Relaxed structures: SnGe4STe4

The amount of Br in SnGe4STe4 was varied, by putting it in place of one Te atom (site 2 of 4) in cells of 30 and 10 atoms. In each cell the atoms and the lattice relaxed.

SnGe4STe4 (R3m), relaxed in r2SCAN+rVV10 (our DFT code):
{"group": "R3m", "cell": {"a": 4.154, "c": 53.757}, "sites": [["Ge", "3a", 0, 0, 0.0034], ["Ge", "3a", 0, 0, 0.2025], ["Ge", "3a", 0, 0, 0.603], ["Ge", "3a", 0, 0, 0.8016], ["S", "3a", 0, 0, 0.0985], ["Sn", "3a", 0, 0, 0.4083], ["Te", "3a", 0, 0, 0.2969], ["Te", "3a", 0, 0, 0.4956], ["Te", "3a", 0, 0, 0.6973], ["Te", "3a", 0, 0, 0.8964]]}

SnGe4STe4 (R3m), relaxed in LDA (CP2K):
{"group": "R3m", "cell": {"a": 4.121, "c": 52.02}, "sites": [["Ge", "3a", 0, 0, 0.0032], ["Ge", "3a", 0, 0, 0.2014], ["Ge", "3a", 0, 0, 0.6023], ["Ge", "3a", 0, 0, 0.8002], ["S", "3a", 0, 0, 0.0999], ["Sn", "3a", 0, 0, 0.4084], ["Te", "3a", 0, 0, 0.2975], ["Te", "3a", 0, 0, 0.4955], ["Te", "3a", 0, 0, 0.6984], ["Te", "3a", 0, 0, 0.8967]]}

Br substituting for Te (site 2 of 4) in SnGe4STe4 (R3m), 8.33% Br, relaxed in r2SCAN+rVV10 (our DFT code):
30
Lattice="-6.3023 -3.6387 0.0362 -0.0524 -7.1866 0.0181 2.0223 1.1676 17.7335" pbc="T T T"
Ge -4.228 -7.221 0.245
Ge -2.117 -3.599 0.227
Ge 0.004 0.002 0.248
Te -2.147 -6.001 1.705
Te -4.211 -2.431 1.726
Te -0.02 -2.407 1.686
Sn -4.219 -4.825 4.05
Sn -0.038 -4.789 4.032
Sn -2.086 -1.204 4.022
S -4.245 -7.274 5.349
S -2.172 -3.587 5.331
S 0.008 0.005 5.308
Ge -0.063 -2.423 7.147
Ge -2.182 -6.03 7.165
Ge -4.209 -2.43 7.154
Te -4.271 -4.872 8.68
Te -0.105 -4.81 8.662
Te -2.126 -1.228 8.652
Ge -4.28 -7.068 10.675
Ge -2.011 -3.721 10.657
Ge -0.153 -0.089 10.695
Br -4.306 -2.486 12.096
Te -2.201 -6.023 12.23
Te -0.067 -2.443 12.212
Ge -4.284 -4.888 14.402
Ge -0.125 -4.814 14.384
Ge -2.156 -1.245 14.378
Te -0.099 -0.057 15.824
Te -4.312 -7.252 15.87
Te -2.187 -3.656 15.852

Br substituting for Te (site 2 of 4) in SnGe4STe4 (R3m), 8.33% Br, relaxed in rVV10 (our DFT code):
30
Lattice="-6.4352 -3.7154 0.0364 -0.0492 -7.3454 0.0182 2.0668 1.1933 18.2581" pbc="T T T"
Ge -4.317 -7.376 0.268
Ge -2.16 -3.68 0.25
Ge 0.006 0.004 0.257
Te -0.014 -2.453 1.735
Te -2.18 -6.131 1.753
Te -4.289 -2.476 1.764
Sn -4.308 -4.93 4.185
Sn -0.037 -4.896 4.167
Sn -2.137 -1.234 4.167
S -4.327 -7.404 5.508
S -2.189 -3.675 5.49
S 0.012 0.007 5.48
Ge -0.067 -2.48 7.35
Ge -2.23 -6.164 7.368
Ge -4.331 -2.5 7.385
Te -4.355 -4.978 8.928
Te -0.103 -4.913 8.91
Te -2.167 -1.251 8.9
Ge -4.38 -7.254 11.012
Ge -2.086 -3.796 10.994
Ge -0.174 -0.101 10.999
Br -4.366 -2.521 12.481
Te -2.244 -6.16 12.574
Te -0.07 -2.493 12.556
Ge -4.373 -4.979 14.816
Ge -0.112 -4.927 14.798
Ge -2.204 -1.273 14.797
Te -4.391 -7.406 16.312
Te -2.223 -3.73 16.294
Te -0.087 -0.05 16.269

Br substituting for Te (site 2 of 4) in SnGe4STe4 (R3m), 8.33% Br, relaxed in LDA (CP2K):
30
Lattice="-6.1443 -3.5474 0.0301 -0.0151 -7.0686 0.0151 1.9831 1.1449 17.446" pbc="T T T"
Ge -2.05 -3.533 0.142
Ge -4.1 -7.078 0.158
Ge 0.001 0 0.176
Te -2.068 -5.895 1.709
Te -4.104 -2.37 1.735
Te -0.01 -2.364 1.694
Sn -4.121 -4.732 3.923
Sn -0.03 -4.724 3.908
Sn -2.055 -1.187 3.912
S -2.149 -3.524 5.346
S -0.012 -0.007 5.333
S -4.142 -7.167 5.362
Ge -4.09 -2.361 6.927
Ge -2.07 -5.901 6.995
Ge -0.016 -2.363 6.98
Te -4.138 -4.759 8.582
Te -0.062 -4.726 8.567
Te -2.069 -1.194 8.562
Ge -1.968 -3.616 10.449
Ge -4.131 -6.965 10.464
Ge -0.124 -0.071 10.467
Br -4.161 -2.402 12.032
Te -2.107 -5.92 12.09
Te -0.051 -2.385 12.075
Ge -4.146 -4.786 14.089
Ge -0.089 -4.719 14.074
Ge -2.07 -1.195 14.053
Te -4.167 -7.101 15.634
Te -2.104 -3.58 15.619
Te -0.073 -0.042 15.599

Br substituting for Te (site 2 of 4) in SnGe4STe4 (R3m), 25% Br, relaxed in r2SCAN+rVV10 (our DFT code):
10
Lattice="4.2488 0 0 -2.1244 -3.6795 0 0 2.453 -16.7091" pbc="T T T"
Ge 2.124 -1.227 -16.462
Te 0 0 -14.993
Sn 2.124 1.227 -12.859
S 2.124 -1.227 -11.53
Ge 0 0 -10.195
Te 2.124 1.227 -8.5
Ge 2.124 -1.227 -6.957
Br 0 0 -5.249
Ge 0 -2.453 -3.221
Te 2.124 -1.227 -1.76

Br substituting for Te (site 2 of 4) in SnGe4STe4 (R3m), 25% Br, relaxed in rVV10 (our DFT code):
10
Lattice="4.3253 0 0 -2.1626 -3.7458 0 0 2.4972 -17.2893" pbc="T T T"
Ge 2.163 -1.249 -17.072
Te 0 0 -15.553
Sn 2.163 1.249 -13.344
S 2.163 -1.249 -11.915
Ge 0 0 -10.553
Te 2.163 1.249 -8.737
Ge 2.163 -1.249 -7.141
Br 0 0 -5.377
Ge 0 -2.497 -3.363
Te 2.163 -1.249 -1.856

Br substituting for Te (site 2 of 4) in SnGe4STe4 (R3m), 25% Br, relaxed in LDA (CP2K):
10
Lattice="4.1868 0 0 -2.0934 -3.6259 0 0 2.4173 -16.5248" pbc="T T T"
Ge 2.093 -1.209 -16.346
Te 0 0 -14.837
Sn 2.093 1.209 -12.771
S 2.093 -1.209 -11.374
Ge 0 0 -10.136
Te 2.093 1.209 -8.367
Ge 2.093 -1.209 -6.831
Br 0 0 -5.096
Ge 0 -2.417 -3.227
Te 2.093 -1.209 -1.73
